Relaxed structures: ScIn3O6

A uniaxial stress strained ScIn3O6 along [11-20]. Positive strain is tensile. The atoms and the rest of the lattice relaxed, so that the only stress is the imposed one.

ScIn3O6 (R3), -2% uniaxial strain along [11-20], relaxed in LDA (VASP):
10
Lattice="2.6533 -4.8199 -1.584 -0.0011 -4.8137 3.1471 -2.6556 -4.8211 -1.5841" pbc="T T T"
O -0.746 -6.021 -1.709
O 1.086 -8.455 -1.609
O -1.907 -8.457 -0.201
In 0.003 -12.372 -0.03
In 0.006 -9.288 -0.002
Sc -0.005 -5.126 -0.02
In -0.008 -2.05 0.008
O 1.81 -6.025 0.173
O -1.041 -6.021 1.512
O 0.785 -8.458 1.773

ScIn3O6 (R3), -1% uniaxial strain along [11-20], relaxed in LDA (VASP):
10
Lattice="2.681 -4.8027 -1.5735 -0.0005 -4.7998 3.1374 -2.682 -4.8032 -1.5735" pbc="T T T"
O -0.757 -6.001 -1.697
O 1.106 -8.428 -1.596
O -1.921 -8.429 -0.192
In 0.002 -12.334 -0.014
In 0.003 -9.253 -0.001
Sc -0.002 -5.112 -0.009
In -0.004 -2.039 0.004
O 1.826 -6.003 0.176
O -1.058 -6.001 1.51
O 0.797 -8.429 1.77

ScIn3O6 (R3), +1% uniaxial strain along [11-20], relaxed in LDA (VASP):
10
Lattice="2.736 -4.7692 -1.5546 0.0003 -4.772 3.1185 -2.7354 -4.7688 -1.5546" pbc="T T T"
O -0.779 -5.963 -1.674
O 1.145 -8.374 -1.573
O -1.95 -8.373 -0.175
In -0.002 -12.259 0.014
In -0.003 -9.184 0.001
Sc 0.002 -5.084 0.009
In 0.004 -2.017 -0.004
O 1.86 -5.96 0.179
O -1.091 -5.962 1.505
O 0.82 -8.372 1.764

ScIn3O6 (R3), +2% uniaxial strain along [11-20], relaxed in LDA (VASP):
10
Lattice="2.7633 -4.7528 -1.546 0.0005 -4.7582 3.1094 -2.7623 -4.7523 -1.5461" pbc="T T T"
O -0.789 -5.945 -1.663
O 1.163 -8.348 -1.562
O -1.966 -8.347 -0.168
In -0.005 -12.223 0.026
In -0.007 -9.15 0.001
Sc 0.003 -5.071 0.017
In 0.007 -2.007 -0.007
O 1.878 -5.938 0.18
O -1.106 -5.944 1.502
O 0.83 -8.344 1.76

ScIn3O6 (R3), +2% uniaxial strain along [11-20], other dimensions held, relaxed in LDA (VASP):
10
Lattice="2.7628 -4.786 -1.5638 0 -4.786 3.1276 -2.7628 -4.786 -1.5638" pbc="T T T"
O -0.788 -5.985 -1.683
O 1.157 -8.404 -1.584
O -1.969 -8.403 -0.18
In -0.004 -12.3 0.007
In -0.006 -9.216 -0.007
Sc 0.002 -5.1 0.008
In 0.005 -2.026 -0.007
O 1.879 -5.977 0.174
O -1.103 -5.981 1.508
O 0.827 -8.397 1.764
